Relaxed structures from a DFT study of Fe on Ga's site in GaAs (F-43m)

They can include metastable forms and reference structures, such as a clean host or a free molecule. Learned potentials proposed many of the starting structures, and made any amorphous part.

A periodic cell (As27FeGa26, charge -1, net moment 2 μB), relaxed in r2SCAN with forces of up to 0.11 eV/Å left:
54
Lattice="-8.502 0 8.502 0 8.502 8.502 -8.502 8.502 0" pbc="T T T"
Ga -11.283 8.5 2.785
As -7.078 7.086 4.238
As -9.905 9.924 4.24
As -4.251 4.249 4.25
Ga -2.843 2.821 5.661
Ga -5.668 5.681 5.667
Ga -8.496 8.499 5.657
Ga -8.494 14.171 5.68
As -7.082 4.255 7.083
As -9.918 7.091 7.087
As -4.234 7.086 7.079
As -12.768 9.922 7.099
As -7.078 9.917 7.081
As -9.926 12.733 7.077
Ga -8.501 5.668 8.502
Ga -11.349 8.498 8.508
Ga -5.655 8.498 8.496
Ga -14.196 11.335 8.536
Ga -8.502 11.33 8.502
Ga -11.316 14.176 8.51
Ga -5.688 14.175 8.49
Fe -8.496 16.983 8.507
As -9.824 15.597 9.833
As -9.92 4.255 9.922
As -12.77 7.087 9.925
As -7.083 7.091 9.92
As -15.652 9.866 9.862
As -9.924 9.917 9.925
As -4.235 9.921 9.907
As -7.078 12.735 9.926
As -12.754 12.761 9.924
Ga -11.339 5.681 11.333
Ga -8.508 8.498 11.347
Ga -14.195 8.553 11.315
Ga -16.97 11.339 11.314
Ga -11.344 11.344 11.345
Ga -5.662 11.323 11.34
Ga -14.161 14.182 11.343
Ga -8.513 14.171 11.323
As -9.926 7.085 12.766
As -12.751 9.921 12.755
As -7.097 9.923 12.765
As -15.579 12.76 12.751
As -9.922 12.759 12.758
As -12.75 15.615 12.755
Ga -5.72 8.5 14.219
Ga -11.31 8.552 14.192
Ga -14.16 11.344 14.164
Ga -8.536 11.334 14.195
Ga -11.342 14.179 14.165
As -9.849 9.86 15.648
As -12.747 12.759 15.586
As -15.682 15.596 15.673
Ga -11.306 11.331 16.97

A periodic cell (As27FeGa26, charge -1, net moment 4 μB), relaxed in r2SCAN with forces of up to 0.10 eV/Å left:
54
Lattice="-8.502 0 8.502 0 8.502 8.502 -8.502 8.502 0" pbc="T T T"
Ga -5.668 2.839 2.831
As -7.089 7.089 4.24
As -9.92 9.926 4.249
As -4.252 4.261 4.251
Ga -2.838 2.839 5.669
Ga -5.67 5.685 5.668
Ga -8.502 8.505 5.661
As -7.081 4.254 7.079
As -9.916 7.085 7.085
As -4.242 7.09 7.088
As -12.758 9.922 7.087
As -7.084 9.922 7.085
As -9.922 12.759 7.084
Ga -8.502 5.661 8.502
Ga -11.341 8.504 8.501
Ga -5.663 8.503 8.503
Ga -14.186 11.33 8.521
Ga -8.503 11.344 8.501
Ga -11.332 14.177 8.528
Fe -8.496 16.951 8.507
As -9.921 4.253 9.927
As -12.762 7.092 9.916
As -7.086 7.085 9.92
As -15.631 9.904 9.87
As -9.918 9.921 9.92
As -4.246 9.923 9.918
As -12.758 12.748 9.92
As -7.083 12.759 9.919
As -9.917 15.601 9.913
Ga -11.337 5.685 11.334
Ga -14.193 8.54 11.314
Ga -8.502 8.505 11.343
Ga -16.982 11.327 11.321
Ga -11.34 11.34 11.343
Ga -14.173 14.162 11.338
Ga -8.529 14.177 11.327
Ga -11.332 16.997 11.332
As -9.914 7.087 12.764
As -12.751 9.914 12.755
As -7.084 9.927 12.757
As -15.589 12.747 12.751
As -9.913 12.745 12.759
As -12.751 15.578 12.754
Ga -11.312 8.538 14.193
Ga -14.163 11.34 14.165
Ga -8.525 11.324 14.188
Ga -16.978 14.178 14.18
Ga -11.332 14.16 14.169
Ga -14.174 16.997 14.173
As -9.868 9.896 15.641
As -12.743 12.745 15.589
As -15.586 15.601 15.595
Ga -11.316 11.326 16.984
Ga -14.173 14.175 16.977

A periodic cell (As27FeGa26, charge +1), relaxed in r2SCAN:
54
Lattice="-8.502 0 8.502 0 8.502 8.502 -8.502 8.502 0" pbc="T T T"
Ga -2.819 2.823 0.033
Ga -5.664 5.681 0.025
Ga -2.844 0.041 2.843
Ga -0.031 2.828 2.819
Ga -5.67 2.856 2.836
Ga -8.482 5.681 2.837
Ga -2.843 5.678 2.843
As -4.25 4.255 4.252
As -7.084 7.096 4.258
As -9.917 9.918 4.266
Ga -5.657 0.041 5.658
Ga -8.474 2.823 5.685
Ga -2.833 2.855 5.666
Ga -11.326 5.662 5.678
Ga -5.662 5.677 5.656
Ga -0.024 5.683 5.664
Ga -8.501 8.502 5.679
Ga -5.673 11.334 5.674
As -7.084 4.264 7.083
As -9.915 7.083 7.087
As -4.263 7.096 7.083
As -12.735 9.918 7.086
As -7.086 9.921 7.087
As -9.912 12.753 7.092
Ga -5.681 2.828 8.465
Ga -8.502 5.675 8.502
Ga -2.839 5.683 8.473
Ga -11.322 8.502 8.502
Ga -5.681 8.503 8.502
Ga -8.501 11.332 8.503
Fe -8.494 16.931 8.508
As -15.699 9.822 9.803
As -9.92 4.264 9.922
As -12.741 7.097 9.921
As -7.087 7.084 9.918
As -9.916 9.921 9.918
As -4.267 9.919 9.92
As -12.757 12.741 9.923
As -7.09 12.754 9.914
As -9.865 15.662 9.861
Ga -5.677 5.665 11.327
Ga -14.184 8.507 11.32
Ga -8.502 8.502 11.325
Ga -11.33 11.334 11.332
As -9.921 7.098 12.746
As -7.086 9.918 12.741
As -15.582 12.742 12.75
As -12.752 9.935 12.754
As -9.921 12.741 12.759
As -12.751 15.563 12.754
Ga -11.32 8.508 14.189
As -12.745 12.74 15.585
As -15.64 15.661 15.644
As -9.798 9.813 15.71

A periodic cell (As27FeGa26, charge +1, net moment 2 μB), relaxed in r2SCAN with forces of up to 0.21 eV/Å left:
54
Lattice="-8.502 0 8.502 0 8.502 8.502 -8.502 8.502 0" pbc="T T T"
Ga -2.854 0.049 2.849
Ga -0.018 2.82 2.832
Ga -5.678 2.861 2.83
Ga -8.49 5.7 2.841
Ga -2.831 5.659 2.833
As -4.25 4.247 4.252
As -7.073 7.09 4.268
As -9.915 9.912 4.275
Ga -5.653 0.049 5.65
Ga -2.825 2.863 5.671
Ga -11.33 5.669 5.676
Ga -5.671 5.658 5.67
Ga -8.495 8.497 5.686
Ga -5.673 11.342 5.677
As -7.091 4.228 7.089
As -9.913 7.075 7.092
As -4.269 7.092 7.073
As -12.731 9.917 7.086
As -7.086 9.925 7.092
As -9.91 12.77 7.093
Ga -14.153 5.69 8.518
Ga -8.502 5.656 8.502
Ga -2.843 5.699 8.482
Ga -11.322 8.499 8.506
Ga -5.68 8.5 8.501
Ga -14.176 11.316 8.491
Ga -8.499 11.349 8.505
Ga -2.83 11.315 8.494
Fe -8.494 16.97 8.503
As -9.918 4.228 9.91
As -12.732 7.088 9.932
As -7.091 7.076 9.912
As -15.62 9.812 9.889
As -9.915 9.925 9.914
As -4.268 9.921 9.916
As -12.755 12.746 9.924
As -7.089 12.772 9.915
As -9.901 15.643 9.893
Ga -5.676 5.67 11.326
Ga -8.506 8.501 11.32
Ga -11.329 11.343 11.329
Ga -14.149 8.511 11.356
As -9.93 7.095 12.738
As -7.09 9.918 12.735
As -12.753 9.941 12.752
As -15.581 12.749 12.754
As -9.924 12.753 12.751
As -12.753 15.566 12.754
Ga -8.521 5.704 14.165
Ga -11.352 8.521 14.157
Ga -8.504 11.321 14.17
As -9.877 9.816 15.63
As -12.75 12.747 15.582
As -15.588 15.634 15.626

A periodic cell (As27FeGa26, charge +1, net moment 4 μB), relaxed in r2SCAN:
54
Lattice="-8.502 0 8.502 0 8.502 8.502 -8.502 8.502 0" pbc="T T T"
Ga -5.657 5.667 0.01
Ga -2.836 0.038 2.835
Ga -5.669 2.847 2.836
Ga -8.496 5.667 2.845
Ga -2.84 5.679 2.839
As -4.251 4.246 4.251
As -7.084 7.087 4.252
As -9.912 9.917 4.256
Ga -5.667 0.038 5.666
Ga -8.498 2.842 5.675
Ga -2.835 2.846 5.665
Ga -11.33 5.68 5.675
Ga -5.665 5.679 5.66
Ga -8.498 8.505 5.673
As -7.083 4.254 7.084
As -9.914 7.087 7.09
As -4.255 7.086 7.083
As -12.746 9.917 7.091
As -7.083 9.92 7.085
As -9.918 12.744 7.085
Ga -11.33 2.841 8.51
Ga -5.671 2.845 8.494
Ga -8.502 5.673 8.502
Ga -2.844 5.669 8.488
Ga -11.332 8.505 8.506
Ga -5.673 8.505 8.498
Ga -8.502 11.338 8.502
Fe -8.496 16.958 8.507
As -9.919 4.254 9.921
As -12.75 7.087 9.921
As -7.088 7.087 9.916
As -15.624 9.883 9.879
As -9.919 9.92 9.92
As -4.257 9.917 9.915
As -12.76 12.747 9.927
As -7.085 12.746 9.919
As -9.918 15.575 9.916
Ga -8.506 2.846 11.332
Ga -5.673 5.681 11.329
Ga -14.172 8.522 11.335
Ga -8.507 8.504 11.331
Ga -11.335 11.343 11.336
As -7.091 9.916 12.748
As -15.577 12.747 12.746
As -9.92 7.086 12.751
As -12.75 9.926 12.756
As -9.926 12.745 12.764
As -12.752 15.576 12.754
Ga -8.511 5.668 14.158
Ga -11.331 8.521 14.175
Ga -14.169 11.343 14.172
As -9.871 9.872 15.636
As -12.741 12.745 15.582
As -15.588 15.575 15.589

A periodic cell (As27FeGa26, charge -3, net moment 2 μB), relaxed in r2SCAN with forces of up to 0.13 eV/Å left:
54
Lattice="-8.502 0 8.502 0 8.502 8.502 -8.502 8.502 0" pbc="T T T"
As -7.088 7.074 4.227
As -9.926 9.917 4.241
As -4.249 4.253 4.252
Ga -8.497 8.497 5.649
Ga -5.678 5.677 5.678
Ga -11.324 11.337 5.681
As -7.08 4.223 7.086
As -9.92 7.077 7.083
As -4.226 7.072 7.092
As -12.764 9.917 7.079
As -7.082 9.919 7.084
As -9.919 12.78 7.086
Fe -8.52 0.108 8.486
Ga -8.502 5.643 8.501
Ga -11.355 8.498 8.506
Ga -5.649 8.498 8.499
Ga -8.5 11.361 8.504
Ga -14.19 11.293 8.564
Ga -11.274 14.217 8.585
As -9.778 15.717 9.792
As -9.917 4.223 9.924
As -12.778 7.076 9.916
As -7.082 7.077 9.921
As -15.651 9.835 9.858
As -9.92 9.919 9.922
As -4.236 9.914 9.928
As -12.752 12.753 9.919
As -7.082 12.782 9.922
Ga -11.327 5.678 11.325
Ga -14.201 8.549 11.307
Ga -16.943 11.291 11.318
Ga -5.679 11.336 11.323
Ga -14.156 14.151 11.35
Ga -8.581 14.213 11.282
Ga -11.282 16.928 11.288
Ga -8.506 8.498 11.354
Ga -11.355 11.337 11.36
As -9.911 7.071 12.777
As -12.748 9.888 12.758
As -7.074 9.914 12.765
As -15.585 12.752 12.753
As -9.921 12.752 12.754
As -12.753 15.597 12.754
Ga -11.305 8.537 14.198
Ga -14.146 11.337 14.151
Ga -8.553 11.304 14.181
Ga -11.35 14.149 14.157
Ga -16.921 14.215 14.23
Ga -14.22 16.929 14.224
As -9.875 9.867 15.627
As -12.753 12.754 15.587
As -15.718 15.718 15.727
Ga -14.226 14.216 16.925
Ga -11.323 11.305 16.95

A periodic cell (As27FeGa26, charge -2, net moment 3 μB), relaxed in r2SCAN:
54
Lattice="-8.502 0 8.502 0 8.502 8.502 -8.502 8.502 0" pbc="T T T"
As -7.087 7.086 4.234
As -9.923 9.924 4.24
As -4.251 4.259 4.251
Ga -5.673 5.685 5.671
Ga -8.503 8.504 5.652
Ga -11.331 11.34 5.672
As -7.078 4.244 7.081
As -9.918 7.084 7.086
As -4.235 7.085 7.089
As -12.763 9.924 7.08
As -7.083 9.918 7.085
As -9.919 12.767 7.086
Ga -8.502 5.653 8.502
Ga -11.351 8.504 8.5
Ga -5.653 8.503 8.504
Ga -14.193 11.313 8.544
Ga -8.502 11.349 8.502
Fe -8.5 16.987 8.504
Ga -11.307 14.194 8.553
As -9.923 4.244 9.925
As -12.769 7.087 9.916
As -7.084 7.083 9.92
As -15.646 9.871 9.86
As -9.919 9.918 9.921
As -4.238 9.923 9.926
As -12.755 12.751 9.915
As -7.084 12.769 9.919
As -9.865 15.645 9.868
Ga -11.332 5.685 11.331
Ga -14.199 8.554 11.306
Ga -16.962 11.313 11.312
Ga -11.345 11.342 11.347
Ga -5.674 11.339 11.329
Ga -14.164 14.159 11.341
Ga -8.554 14.194 11.309
Ga -11.313 16.958 11.315
Ga -8.5 8.503 11.352
As -9.915 7.085 12.77
As -12.751 9.909 12.755
As -7.078 9.923 12.766
As -9.913 12.749 12.758
As -15.59 12.75 12.751
As -12.752 15.585 12.754
Ga -11.307 8.551 14.2
Ga -14.159 11.341 14.16
Ga -8.543 11.312 14.195
Ga -16.954 14.193 14.197
Ga -11.341 14.158 14.165
Ga -14.191 16.959 14.193
As -9.858 9.869 15.647
As -12.748 12.749 15.593
As -15.64 15.645 15.639
Ga -11.311 11.311 16.963
Ga -14.198 14.195 16.952

A periodic cell (As27FeGa26, net moment 1 μB), relaxed in r2SCAN with forces of up to 0.14 eV/Å left:
54
Lattice="-8.502 0 8.502 0 8.502 8.502 -8.502 8.502 0" pbc="T T T"
Ga -2.816 0.031 2.819
Ga -5.666 2.844 2.83
Ga -8.492 5.696 2.825
Ga -8.487 11.306 2.821
As -4.245 4.246 4.249
As -7.066 7.082 4.262
As -9.908 9.917 4.264
Ga -5.678 0.029 5.676
Ga -2.827 2.847 5.669
Ga -5.669 5.65 5.673
Ga -11.33 5.666 5.667
Ga -8.49 8.494 5.674
As -7.089 4.218 7.085
As -9.908 7.076 7.089
As -4.257 7.086 7.069
As -12.735 9.914 7.088
As -7.082 9.922 7.087
As -9.91 12.76 7.083
Fe -8.496 0.019 8.505
Ga -8.498 5.648 8.498
Ga -14.176 5.699 8.506
Ga -2.816 5.702 8.486
Ga -11.324 8.494 8.506
Ga -5.67 8.495 8.495
Ga -14.178 11.305 8.503
Ga -8.496 11.345 8.502
As -9.833 15.661 9.847
As -9.909 4.218 9.909
As -12.736 7.083 9.93
As -7.088 7.077 9.91
As -15.619 9.785 9.88
As -9.911 9.921 9.914
As -4.257 9.919 9.91
As -12.745 12.754 9.915
As -7.078 12.761 9.918
Ga -11.323 5.651 11.327
Ga -5.667 5.666 11.328
Ga -8.503 8.495 11.326
Ga -11.329 11.341 11.328
Ga -14.147 8.51 11.354
As -9.926 7.085 12.741
As -12.749 9.94 12.749
As -7.088 9.919 12.74
As -9.919 12.758 12.742
As -12.748 15.581 12.749
As -15.58 12.755 12.755
Ga -8.503 5.702 14.179
Ga -11.347 8.519 14.151
Ga -14.169 11.341 14.171
Ga -8.521 11.31 14.172
As -9.87 9.797 15.62
As -12.753 12.757 15.583
As -15.654 15.666 15.667
Ga -11.321 11.305 16.98

A periodic cell (As27FeGa26, net moment 3 μB), relaxed in r2SCAN:
54
Lattice="-8.502 0 8.502 0 8.502 8.502 -8.502 8.502 0" pbc="T T T"
Ga -5.667 5.667 -0.001
Ga -2.816 0.022 2.818
Ga -5.666 2.833 2.837
Ga -8.501 5.676 2.828
As -7.079 7.087 4.248
As -9.906 9.922 4.249
As -4.252 4.247 4.25
Ga -5.688 0.02 5.684
Ga -8.52 2.838 5.682
Ga -2.84 2.832 5.662
Ga -11.333 5.677 5.669
Ga -5.666 5.677 5.666
Ga -0.004 5.675 5.672
Ga -8.495 8.502 5.668
As -7.083 4.251 7.084
As -9.915 7.089 7.089
As -4.246 7.086 7.079
As -12.76 9.92 7.096
As -7.079 9.92 7.085
As -9.924 12.738 7.079
Ga -11.317 2.833 8.482
Ga -5.684 2.839 8.521
Ga -8.502 5.668 8.502
Ga -2.835 5.668 8.498
Ga -11.341 8.502 8.506
Ga -5.662 8.501 8.498
Ga -8.502 11.336 8.502
Fe -8.493 16.973 8.51
As -9.92 4.251 9.921
As -12.758 7.087 9.924
As -7.087 7.088 9.916
As -15.625 9.873 9.883
As -9.923 9.92 9.921
As -4.245 9.921 9.909
As -7.081 12.741 9.923
As -12.758 12.754 9.926
As -9.898 15.585 9.88
Ga -8.486 2.843 11.325
Ga -11.341 5.677 11.335
Ga -5.669 5.679 11.335
Ga -14.178 8.538 11.329
Ga -8.508 8.501 11.336
Ga -11.339 11.344 11.34
As -9.924 7.086 12.756
As -12.75 9.924 12.755
As -7.097 9.921 12.755
As -15.581 12.757 12.755
As -9.92 12.756 12.755
As -12.751 15.588 12.755
Ga -11.323 8.537 14.18
Ga -14.164 11.343 14.169
As -9.872 9.864 15.633
As -12.743 12.752 15.583
As -15.612 15.582 15.626

A periodic cell (As27FeGa26, net moment 5 μB), relaxed in r2SCAN:
54
Lattice="-8.502 0 8.502 0 8.502 8.502 -8.502 8.502 0" pbc="T T T"
Ga -2.826 2.83 0.007
Ga -2.841 0.014 2.84
Ga -5.67 2.847 2.834
Ga -0.005 2.833 2.829
Ga -8.506 5.667 2.842
As -4.251 4.258 4.251
As -7.086 7.092 4.25
As -9.92 9.922 4.256
Ga -5.662 0.014 5.662
Ga -8.499 2.83 5.676
Ga -2.834 2.847 5.666
Ga -11.331 5.668 5.673
Ga -5.667 5.678 5.663
Ga -8.502 8.504 5.669
Ga -5.666 11.337 5.67
As -7.083 4.258 7.083
As -9.916 7.088 7.088
As -4.253 7.091 7.086
As -12.746 9.922 7.082
As -7.085 9.92 7.087
As -9.916 12.756 7.087
Ga -5.672 2.833 8.493
Ga -14.16 5.667 8.501
Ga -8.502 5.669 8.502
Ga -2.843 5.668 8.5
Ga -11.334 8.505 8.501
Ga -5.67 8.504 8.503
Ga -8.502 11.337 8.502
Fe -8.497 16.961 8.507
As -9.92 4.258 9.922
As -12.75 7.092 9.919
As -7.086 7.087 9.918
As -15.618 9.901 9.885
As -9.917 9.921 9.919
As -4.257 9.922 9.922
As -12.76 12.745 9.923
As -7.088 12.758 9.916
As -9.927 15.589 9.924
Ga -11.339 5.678 11.339
Ga -5.672 5.669 11.331
Ga -14.174 8.52 11.331
Ga -8.502 8.504 11.335
Ga -11.335 11.337 11.337
As -7.083 9.922 12.749
As -15.581 12.746 12.747
As -9.917 7.091 12.753
As -12.75 9.925 12.755
As -9.921 12.745 12.763
As -12.752 15.577 12.754
Ga -8.501 5.668 14.161
Ga -11.33 8.518 14.177
As -9.879 9.891 15.63
As -12.741 12.744 15.586
As -15.579 15.588 15.582

A periodic cell (As64FeGa63, charge -1, net moment 4 μB), relaxed in r2SCAN:
128
Lattice="-11.336 0 11.336 0 11.336 11.336 -11.336 11.336 0" pbc="T T T"
Ga -5.666 5.666 0
As -7.087 7.087 4.249
As -9.923 9.921 4.237
As -12.753 12.75 4.237
As -4.251 4.252 4.25
Ga -5.668 -0.001 5.668
Ga -11.336 5.667 5.669
Ga -5.668 5.671 5.668
Ga -0.001 5.667 5.668
Ga -8.51 8.51 5.658
Ga -11.338 11.336 5.656
Ga -5.668 11.335 5.669
Ga -14.164 14.165 5.659
As -7.085 4.252 7.085
As -9.917 7.087 7.085
As -4.25 7.086 7.086
As -12.754 9.919 7.081
As -7.088 9.916 7.085
As -15.586 12.757 7.084
As -9.921 12.753 7.081
As -12.757 15.587 7.085
Ga -8.509 5.662 8.507
Ga -11.339 8.501 8.5
Ga -5.662 8.508 8.507
Ga -14.171 11.336 8.499
Ga -8.502 11.339 8.5
Ga -17.011 14.165 8.507
Ga -11.335 14.173 8.5
Ga -14.162 17.013 8.508
As -9.92 4.239 9.921
As -12.752 7.082 9.919
As -7.086 7.085 9.916
As -15.587 9.919 9.918
As -9.919 9.918 9.918
As -4.243 9.92 9.922
As -18.431 12.752 9.92
As -12.754 12.755 9.918
As -7.085 12.753 9.92
As -15.586 15.588 9.915
As -9.92 15.591 9.919
As -12.752 18.435 9.923
Ga -11.336 5.657 11.336
Ga -5.669 5.667 11.336
Ga -14.17 8.5 11.334
Ga -8.501 8.5 11.338
Ga -17.012 11.336 11.334
Ga -11.336 11.337 11.336
Ga -5.66 11.336 11.338
Ga -14.171 14.174 11.337
Ga -8.501 14.174 11.335
Ga -11.336 17.016 11.336
Fe -11.333 22.667 11.335
Ga -19.855 14.153 11.365
Ga -14.157 19.854 11.367
As -21.282 12.727 12.731
As -18.42 15.587 12.749
As -15.591 18.417 12.749
As -12.726 21.281 12.729
As -12.752 4.239 12.751
As -15.585 7.085 12.756
As -9.919 7.082 12.753
As -18.429 9.92 12.75
As -12.753 9.918 12.754
As -7.085 9.919 12.754
As -15.587 12.753 12.751
As -9.918 12.754 12.754
As -4.241 12.751 12.752
As -12.752 15.591 12.753
As -7.086 15.587 12.757
As -9.921 18.435 12.75
Ga -14.163 5.662 14.165
Ga -17.01 8.508 14.165
Ga -11.334 8.501 14.172
Ga -14.17 11.339 14.172
Ga -8.501 11.336 14.173
Ga -19.851 11.363 14.155
Ga -22.646 14.157 14.157
Ga -17.007 14.171 14.171
Ga -11.338 14.173 14.172
Ga -5.662 14.165 14.165
Ga -19.837 16.998 14.172
Ga -14.173 17.007 14.172
Ga -8.51 17.013 14.163
Ga -17.002 19.835 14.173
Ga -11.366 19.85 14.157
Ga -14.158 22.642 14.155
As -12.755 7.087 15.587
As -15.584 9.916 15.587
As -9.918 9.919 15.591
As -18.417 12.749 15.59
As -12.751 12.753 15.591
As -7.086 12.757 15.588
As -21.258 15.59 15.59
As -15.587 15.585 15.587
As -9.915 15.587 15.587
As -18.423 18.421 15.587
As -12.75 18.414 15.592
As -15.591 21.258 15.59
Ga -14.162 8.509 17.014
Ga -11.334 11.337 17.017
Ga -19.837 14.171 17
Ga -14.171 14.171 17.009
Ga -8.508 14.165 17.012
Ga -17.004 17.004 17.004
Ga -19.837 19.836 17.01
Ga -14.171 19.835 16.999
As -12.749 9.922 18.434
As -15.59 12.749 18.419
As -9.919 12.751 18.435
As -18.421 15.585 18.421
As -12.749 15.589 18.418
As -21.257 18.414 18.416
As -15.585 18.421 18.421
As -18.418 21.258 18.419
Ga -17.001 14.171 19.837
Ga -19.836 17.007 19.836
Ga -14.171 16.998 19.836
Ga -22.644 19.849 19.85
Ga -17.006 19.835 19.836
Ga -14.156 11.364 19.855
Ga -11.363 14.156 19.853
Ga -19.85 22.644 19.853
As -12.725 12.726 21.28
As -15.588 15.588 21.259
As -18.416 18.417 21.259
As -21.28 21.277 21.277
Ga -14.154 14.152 22.644
Ga -19.85 19.853 22.643

A periodic cell (As64FeGa63, charge -2, net moment 3 μB), relaxed in r2SCAN:
128
Lattice="-11.336 0 11.336 0 11.336 11.336 -11.336 11.336 0" pbc="T T T"
As -4.25 4.252 4.249
As -7.089 7.092 4.247
As -9.924 9.922 4.228
As -12.756 12.753 4.231
Ga -11.338 11.336 5.644
Ga -5.669 5.674 5.667
Ga -8.517 8.519 5.655
Ga -14.158 14.16 5.657
As -7.087 4.252 7.086
As -9.918 7.084 7.081
As -4.248 7.091 7.088
As -12.753 9.92 7.079
As -7.081 9.921 7.081
As -15.59 12.756 7.081
As -9.922 12.751 7.078
As -12.753 15.593 7.081
Ga -8.514 5.66 8.513
Ga -11.34 8.498 8.498
Ga -5.656 8.519 8.515
Ga -14.174 11.333 8.497
Ga -8.498 11.341 8.498
Ga -17.015 14.16 8.513
Ga -11.332 14.174 8.497
Ga -14.157 17.017 8.515
As -9.918 4.234 9.92
As -12.751 7.08 9.921
As -7.081 7.084 9.918
As -15.592 9.92 9.919
As -9.918 9.918 9.918
As -4.229 9.921 9.925
As -18.44 12.753 9.917
As -12.754 12.755 9.918
As -7.079 12.751 9.922
As -15.59 15.593 9.918
As -9.92 15.593 9.92
As -12.751 18.443 9.922
Ga -11.336 5.645 11.336
Ga -14.174 8.498 11.332
Ga -8.498 8.498 11.34
Ga -17.027 11.336 11.334
Ga -11.336 11.336 11.336
Ga -5.645 11.336 11.339
Ga -14.175 14.174 11.34
Ga -8.497 14.174 11.332
Ga -17.005 17.004 11.35
Ga -11.336 17.026 11.336
Fe -11.336 22.669 11.336
Ga -19.865 14.14 11.382
Ga -14.139 19.865 11.39
As -18.443 9.922 12.747
As -21.306 12.707 12.702
As -18.422 15.587 12.748
As -9.922 18.444 12.75
As -12.701 21.31 12.701
As -12.753 4.233 12.753
As -15.591 7.084 12.754
As -9.92 7.08 12.752
As -12.754 9.918 12.755
As -7.079 9.92 12.754
As -15.593 12.751 12.75
As -9.918 12.755 12.755
As -4.231 12.752 12.756
As -12.752 15.593 12.752
As -7.082 15.593 12.754
As -15.59 18.42 12.752
Ga -19.869 11.385 14.138
Ga -22.626 14.14 14.142
Ga -11.39 19.866 14.139
Ga -14.143 22.619 14.143
Ga -14.158 5.66 14.158
Ga -17.016 8.519 14.156
Ga -11.332 8.499 14.174
Ga -14.174 11.341 14.174
Ga -8.498 11.333 14.174
Ga -17.012 14.172 14.173
Ga -11.34 14.174 14.175
Ga -5.658 14.16 14.158
Ga -19.835 16.996 14.173
Ga -14.175 17.009 14.176
Ga -8.516 17.018 14.156
Ga -16.999 19.831 14.176
As -12.753 7.084 15.591
As -15.591 9.921 15.591
As -9.919 9.92 15.593
As -18.423 12.749 15.585
As -12.75 12.751 15.594
As -7.082 12.756 15.59
As -21.26 15.587 15.585
As -15.586 15.582 15.587
As -9.919 15.593 15.591
As -18.421 18.417 15.587
As -12.752 18.42 15.59
As -15.59 21.257 15.59
Ga -14.156 8.518 17.016
Ga -11.334 11.336 17.028
Ga -17.004 11.354 17.004
Ga -19.835 14.172 16.995
Ga -14.172 14.172 17.014
Ga -8.514 14.16 17.014
Ga -22.657 17.004 17.003
Ga -17.004 16.999 17.004
Ga -11.351 17.004 17.005
Ga -19.832 19.831 17.009
Ga -14.176 19.831 16.999
Ga -17.004 22.66 17.004
As -12.748 9.921 18.443
As -15.584 12.748 18.424
As -9.916 12.752 18.441
As -18.421 15.582 18.422
As -12.747 15.586 18.424
As -21.256 18.42 18.419
As -15.585 18.417 18.422
As -18.418 21.257 18.418
Ga -16.995 14.172 19.836
Ga -19.832 17.009 19.832
Ga -14.173 16.994 19.836
Ga -17.009 19.831 19.832
Ga -14.139 11.383 19.87
Ga -11.38 14.14 19.867
Ga -22.619 19.865 19.869
Ga -19.864 22.62 19.865
As -12.702 12.706 21.305
As -15.585 15.586 21.261
As -18.418 18.42 21.256
As -21.307 21.31 21.306
Ga -14.141 14.139 22.627
Ga -19.869 19.866 22.618
Ga -17.003 17.004 22.657
